Relaxed structures: In2GaAlO6

In In2GaAlO6, every In atom was replaced by Sc, Gd or Lu. Each began in the structure of In2GaAlO6, and the atoms and the lattice relaxed within its symmetry.

Sc2GaAlO6 (Cm), relaxed in PBEsol (VASP):
{"group": "Cm", "cell": {"a": 12.07, "b": 3.16, "c": 5.772, "beta": 95.31}, "sites": [["Al", "2a", 0.0984, 0, 0.8224], ["Ga", "2a", 0.1515, 0.5, 0.3432], ["O", "2a", 0.0226, 0.5, 0.8153], ["O", "2a", 0.1289, 0, 0.1289], ["O", "2a", 0.1719, 0, 0.5755], ["O", "2a", 0.3109, 0.5, 0.367], ["O", "2a", 0.3411, 0.5, 0.841], ["O", "2a", 0.486, 0, 0.3438], ["Sc", "2a", 0.3576, 0, 0.6151], ["Sc", "2a", 0.431, 0.5, 0.1478]]}

Lu2GaAlO6 (Cm), relaxed in PBEsol (VASP):
{"group": "Cm", "cell": {"a": 12.044, "b": 3.223, "c": 5.934, "beta": 93.89}, "sites": [["Al", "2a", 0.3933, 0.5, 0.1703], ["Ga", "2a", 0.3493, 0, 0.6575], ["Lu", "2a", 0.0656, 0, 0.8643], ["Lu", "2a", 0.1427, 0.5, 0.389], ["O", "2a", 0.0119, 0.5, 0.6523], ["O", "2a", 0.1688, 0, 0.1616], ["O", "2a", 0.1919, 0, 0.6379], ["O", "2a", 0.3333, 0.5, 0.4298], ["O", "2a", 0.3682, 0.5, 0.8708], ["O", "2a", 0.4748, 0, 0.1664]]}
